MoMn2Ga (P4/mmm)

The starting structure is a calculated one from the Alexandria database (agm001136834).

We optimised the atoms and lattice with plane-wave r2SCAN in VASP, keeping the symmetry. For comparison we relaxed it with PBEsol (GPAW) and the machine-learned potential SevenNet-0.

Computing times, on virtual CPUs of a shared Intel Xeon server
Method | k-points | One run
r2SCAN (VASP) | 12×12×6 | not given
r2SCAN (GPAW) | 12×12×6 | 1.8 min on 8 CPUs
PBEsol (GPAW) | 12×12×6 | 3.2 min on 2 CPUs
TM (VASP) | 12×12×6 | not given
SevenNet-0 | n/a | under 1 s on 1 CPU
PBEsol+DMFT (w2dynamics) | 12×12×6 | not given
One run is the wall time to compute the 4-atom cell from scratch, at fixed geometry with those k-points, plus any analysis of its bands, orbitals and charges, which differs between methods. DMFT's k-points and times are for primitive cells, which can have fewer atoms, and one run covers its bands and all the iterations of its loop.

r2SCAN tends to overstate a metal's moments. The formation energy's elemental references include antiferromagnetic fcc Mn. The Fermi velocity is from interpolated bands, which at times puts it 10 to 20% too low. The density of states is a broadened average over interpolated bands, and can be 20% or more from the value at the Fermi level itself. Bulk MoMn2Ga was computed with parallel spins. At its relaxed geometry under PBEsol, the lower of two antiparallel starts ends within 15 meV per magnetic atom, so the true order is left open. That test may not hold for r2SCAN, which finds much larger moments.

{"space_group": "P4/mmm (No. 123)", "abc_angstrom": [3.165, 3.165, 5.819], "angles": [90, 90, 90], "sites": [["Mn", "2g", 0, 0, 0.2467], ["Ga", "1d", 0.5, 0.5, 0.5], ["Mo", "1c", 0.5, 0.5, 0]]}

Formation energy (eV/atom): PBEsol gives −0.063, SevenNet-0 gives −0.082
Spin moment per atom (μB): PBEsol gives 0.16
Volume per atom (Å³): PBEsol gives 12.55, SevenNet-0 gives 13.77
Bulk modulus (GPa): SevenNet-0 gives 133
Density of states at E_F (states/eV per atom): PBEsol gives 0.94
Highest phonon at Γ (cm⁻¹): PBEsol gives 271, SevenNet-0 gives 258
Mean Fermi velocity (10⁵ m/s): PBEsol gives 2.0

Dynamical mean-field theory (PBEsol+DMFT in w2dynamics; U = 6 eV and J = 0.76 eV on Mn d; U = 3.2 eV and J = 0.53 eV on Mo d) describes the paramagnet at 600 K. Such results depend on U and J. The paramagnet is a metal whose carriers scatter strongly off the large moments of Mn, so no mass enhancement is given. It has unscreened d moments of up to 2.1 μB.

At 0 K, PBEsol finds no imaginary vibration at the zone centre.